Computed properties of Zn3S2Te (R3)

This crystal was built from Zn3S2Se (R3; itself made from ZnS by substitution) by replacing Se by Te.

Method
PBEsol: plane-wave DFT (GPAW), gave the structure
HSE06@PBE: hybrid DFT (GPAW), at the PBEsol geometry
SevenNet-0: machine-learned potential, relaxed for itself

Computing times, on virtual CPUs of a shared server
Method | k-points | One run
PBEsol (GPAW) | 4×4×4 | 3.9 min on 2 CPUs
GLLB-SC (GPAW) | 4×4×4 | 1.9 min on 2 CPUs
HSE06@PBE (GPAW) | 3×3×3 | 3.6 min on 4 CPUs
SevenNet-0 | n/a | under 1 s on 1 CPU
One run is the wall time to compute the 12-atom cell from scratch, at fixed geometry with those k-points, plus any analysis of its bands, orbitals and charges, which differs between methods.

Spin-orbit coupling is left out of the properties listed below, though the crystal holds Te. The formation energy's elemental references include the S8 molecule.

Structure
The crystal is trigonal, R3 (No. 146, hexagonal axes), with a = 6.833 Å, c = 19.452 Å. Its sites are S 9b (0.6606, 0.0004, 0.1254), 3a (0, 0, 0.6230); Zn 9b (0.6601, 0.0250, 0.0062), 3a (0, 0, 0.1543), 3a (0, 0, 0.8289), 3a (0, 0, 0.4995); Te 3a (0, 0, 0.2879), 3a (0, 0, 0.9614).

Properties
Property | Method and value
Band gap (eV) | PBEsol gives 1.01, HSE06@PBE gives 2.02
Formation energy (eV/atom) | PBEsol gives −0.629, SevenNet-0 gives −0.642
Volume per atom (Å³) | PBEsol gives 21.85, SevenNet-0 gives 23.21
Bulk modulus (GPa) | SevenNet-0 gives 56
Harmonic-mean electron mass (m_e) | PBEsol gives 0.151
Harmonic-mean hole mass (m_e) | PBEsol gives 0.32

In PBEsol the gap is direct; the valence edge is mainly Te p and S p; the conduction edge is mainly Zn s and S s. The force field Stillinger-Weber disagrees on the bulk modulus, giving 92 GPa.

Stability
At 0 K, SevenNet-0 finds no imaginary vibration at the zone centre.